Orthorhombic MgCdV2O7 from first principles

The starting structure is that of Cd2Nb2O7 (Ima2), with Nb replaced by V, and the Cd on one of its sites replaced by Mg.

Method
VASP relaxed the atoms and the lattice in PBE+U, with PBE PAW potentials (O, Mg, V_pv, Cd), a 520 eV cutoff, Gaussian smearing of 0.05 eV, U = 3.25 eV on V d and 5×5×5 k-points along the computed cell's own vectors. r2SCAN was run once at that geometry, with no U, from the same starting spins. The spins are collinear and spin–orbit coupling is left out, so no moment has an orbital part. An atom's moment is the part within a sphere round it, so the atoms' moments needn't add up to the cell's.

Computing times, on virtual CPUs of a shared Intel Xeon server
Method | k-points | Work | Runs | Total CPU time
PBE+U (VASP) | 5×5×5 | 1 cell of 22 atoms, relaxed | 4 | 3.3 h
r2SCAN (VASP) | 5×5×5 | 1 cell of 22 atoms, fixed geometry | 1 | 94 min
A total includes any relaxation, mostly from another method's geometry, and further runs for band edges, spin states, other properties or references, whose cells and meshes can differ.

The PBE+U formation energy is against the pure elements, each relaxed by the same method but with no U on V. It includes the fitted corrections of Wang et al. (2021) that the Materials Project uses: −0.687 eV for each O and −1.700 eV for each V. In a test on known compounds, such values lay typically 0.05 eV per atom from measured enthalpies, and over 0.18 in one case of ten. It doesn't show whether the crystal is stable against other compounds.

Results
Property | Method and value
Net spin moment of the 22-atom cell | PBE+U gives 0.00 μB, r2SCAN gives 0.00 μB
Formation energy | PBE+U gives −2.280 eV/atom
Volume | PBE+U gives 11.47 Å³ per atom

In PBE+U the state given has no atom with a moment of 0.1 μB or more, and a gap at the computed k-points. Its spins started with sizes of 3 μB on V. The crystal was first relaxed from a start with parallel spins, and two other patterns of signs were then tried at that geometry. Both ended with much the same moments as the first. An order that wasn't tried may lie lower. The relaxation kept the symmetry of the atoms and their starting spins. Any distortions of under 0.02 Å were then averaged out.

Structure
The crystal is orthorhombic, Ima2 (No. 46), with a = 6.943 Å, b = 10.079 Å, c = 7.214 Å. These and the sites are of the conventional cell, and the computed one has 22 atoms.

Element | Site | Position | Spin moment in PBE+U (μB) | Spin moment in r2SCAN (μB)
O | 8c | 0.0499, 0.3666, 0.3008 | 0.00 | 0.00
O | 4b | 1/4, 0.6419, 0.0023 | 0.00 | 0.00
O | 4b | 1/4, 0.5594, 0.4715 | 0.00 | 0.00
O | 4b | 1/4, 0.1819, 0.4906 | 0.00 | 0.00
O | 8c | 0.0601, 0.1240, 0.1778 | 0.00 | 0.00
Mg | 4b | 1/4, 0.7190, 0.2798 | 0.00 | 0.00
V | 4b | 1/4, 0.2585, 0.2730 | 0.00 | 0.00
V | 4a | 0, 0, 0.0205 | 0.00 | 0.00
Cd | 4a | 0, 0, 0.5053 | 0.00 | 0.00